Relaxed structures: Sn2GeSi

In Sn2GeSi, every Si atom was replaced by C or Pb. Each began in the structure of Sn2GeSi, and the atoms and the lattice relaxed within its symmetry.

Sn2GeSi (P-6m2), relaxed in PBEsol (VASP):
{"group": "P-6m2", "cell": {"a": 4.27, "c": 14.032}, "sites": [["Ge", "2g", 0, 0, 0.166], ["Si", "2i", "2/3", "1/3", 0.4154], ["Sn", "2g", 0, 0, 0.3539], ["Sn", "2h", "1/3", "2/3", 0.1012]]}

Sn2GeC (P-6m2), unstable to distortion according to a learned potential, relaxed in r2SCAN (VASP):
{"group": "P-6m2", "cell": {"a": 3.983, "c": 13.494}, "sites": [["C", "2i", "2/3", "1/3", 0.4447], ["Ge", "2g", 0, 0, 0.1874], ["Sn", "2g", 0, 0, 0.3836], ["Sn", "2h", "1/3", "2/3", 0.105]]}

Sn2GeC (P-6m2), unstable to distortion according to a learned potential, relaxed in PBEsol (VASP):
{"group": "P-6m2", "cell": {"a": 3.945, "c": 13.56}, "sites": [["C", "2i", "2/3", "1/3", 0.4454], ["Ge", "2g", 0, 0, 0.19], ["Sn", "2g", 0, 0, 0.3857], ["Sn", "2h", "1/3", "2/3", 0.104]]}

Sn2GePb (P-6m2), relaxed in PBEsol (VASP):
{"group": "P-6m2", "cell": {"a": 4.507, "c": 15.044}, "sites": [["Ge", "2g", 0, 0, 0.1491], ["Pb", "2i", "2/3", "1/3", 0.4015], ["Sn", "2g", 0, 0, 0.3245], ["Sn", "2h", "1/3", "2/3", 0.0956]]}
